Relaxed structures: CaSnO3

In CaSnO3 at 3 GPa, every Ca atom was replaced by Mg or Cd. Each began in the structure of CaSnO3, and the atoms and the lattice relaxed at 3 GPa within its symmetry.

MgSnO3 (R-3), at 3 GPa, relaxed in PBEsol (GPAW):
{"group": "R-3", "cell": {"a": 5.247, "c": 13.978}, "sites": [["Mg", "6c", 0, 0, 0.3568], ["O", "18f", 0.0049, 0.7029, 0.7507], ["Sn", "6c", 0, 0, 0.1469]]}

CdSnO3 (R-3), at 3 GPa, relaxed in PBEsol (GPAW) (doubtful):
{"group": "R-3", "cell": {"a": 5.452, "c": 14.754}, "sites": [["Cd", "6c", 0, 0, 0.3672], ["O", "18f", 0.0214, 0.6362, 0.4222], ["Sn", "6c", 0, 0, 0.1534]]}
